Relaxed structures: OsAl2

Films of OsAl2 with (001) faces were cut to different thicknesses. Each has the bulk's composition, and bare surfaces. The in-plane lattice was held at the bulk's, and all atoms relaxed.

OsAl2 (I4/mmm), relaxed in rSCAN (VASP):
{"group": "I4/mmm", "cell": {"a": 3.158, "c": 8.287}, "sites": [["Al", "4e", 0, 0, 0.3387], ["Os", "2a", 0, 0, 0]]}

The (001) surface of OsAl2 (I4/mmm), 4.1 Å film, relaxed in r2SCAN (VASP):
3
Lattice="3.1559 0 0 0 3.1559 0 0 0 15.679" pbc="T T F"
Al 0 0 6.513
Os 1.578 1.578 7.839
Al 0 0 9.166

The (001) surface of OsAl2 (I4/mmm), 4.1 Å film, relaxed in PBEsol (VASP):
3
Lattice="3.1567 0 0 0 3.1567 0 0 0 15.679" pbc="T T F"
Al 0 0 6.509
Os 1.578 1.578 7.839
Al 0 0 9.17

The (001) surface of OsAl2 (I4/mmm), 4.1 Å film, relaxed in rSCAN (VASP):
3
Lattice="3.1579 0 0 0 3.1579 0 0 0 15.679" pbc="T T F"
Al 0 0 6.514
Os 1.579 1.579 7.839
Al 0 0 9.165

The (001) surface of OsAl2 (I4/mmm), 8.3 Å film, relaxed in rSCAN (VASP):
6
Lattice="3.1579 0 0 0 3.1579 0 0 0 19.8226" pbc="T T F"
Al 0 0 6.536
Os 1.579 1.579 7.878
Al 0 0 9.186
Al 1.579 1.579 10.637
Os 0 0 11.944
Al 1.579 1.579 13.286

The (001) surface of OsAl2 (I4/mmm), 12.4 Å film, relaxed in r2SCAN (VASP):
9
Lattice="3.1559 0 0 0 3.1559 0 0 0 23.9663" pbc="T T F"
Al 0 0 6.525
Os 1.578 1.578 7.878
Al 0 0 9.181
Al 1.578 1.578 10.645
Os 0 0 11.983
Al 1.578 1.578 13.322
Al 0 0 14.785
Os 1.578 1.578 16.089
Al 0 0 17.441

The (001) surface of OsAl2 (I4/mmm), 12.4 Å film, relaxed in PBEsol (VASP):
9
Lattice="3.1567 0 0 0 3.1567 0 0 0 23.9663" pbc="T T F"
Al 0 0 6.525
Os 1.578 1.578 7.878
Al 0 0 9.184
Al 1.578 1.578 10.645
Os 0 0 11.983
Al 1.578 1.578 13.321
Al 0 0 14.782
Os 1.578 1.578 16.088
Al 0 0 17.442

The (001) surface of OsAl2 (I4/mmm), 12.4 Å film, relaxed in rSCAN (VASP):
9
Lattice="3.1579 0 0 0 3.1579 0 0 0 23.9663" pbc="T T F"
Al 0 0 6.535
Os 1.579 1.579 7.888
Al 0 0 9.187
Al 1.579 1.579 10.648
Os 0 0 11.983
Al 1.579 1.579 13.319
Al 0 0 14.78
Os 1.579 1.579 16.079
Al 0 0 17.431

The (001) surface of OsAl2 (I4/mmm), 16.6 Å film, relaxed in r2SCAN (VASP):
12
Lattice="3.1559 0 0 0 3.1559 0 0 0 28.11" pbc="T T F"
Al 0 0 6.517
Os 1.578 1.578 7.882
Al 0 0 9.176
Al 1.578 1.578 10.64
Os 0 0 11.982
Al 1.578 1.578 13.319
Al 0 0 14.791
Os 1.578 1.578 16.128
Al 0 0 17.469
Al 1.578 1.578 18.934
Os 0 0 20.228
Al 1.578 1.578 21.593

The (001) surface of OsAl2 (I4/mmm), 16.6 Å film, relaxed in PBEsol (VASP):
12
Lattice="3.1567 0 0 0 3.1567 0 0 0 28.11" pbc="T T F"
Al 0 0 6.516
Os 1.578 1.578 7.89
Al 0 0 9.181
Al 1.578 1.578 10.642
Os 0 0 11.983
Al 1.578 1.578 13.32
Al 0 0 14.79
Os 1.578 1.578 16.127
Al 0 0 17.468
Al 1.578 1.578 18.929
Os 0 0 20.22
Al 1.578 1.578 21.594

The (001) surface of OsAl2 (I4/mmm), 16.6 Å film, relaxed in rSCAN (VASP):
12
Lattice="3.1579 0 0 0 3.1579 0 0 0 28.11" pbc="T T F"
Al 0 0 6.532
Os 1.579 1.579 7.899
Al 0 0 9.187
Al 1.579 1.579 10.648
Os 0 0 11.987
Al 1.579 1.579 13.32
Al 0 0 14.79
Os 1.579 1.579 16.123
Al 0 0 17.462
Al 1.579 1.579 18.923
Os 0 0 20.211
Al 1.579 1.579 21.578
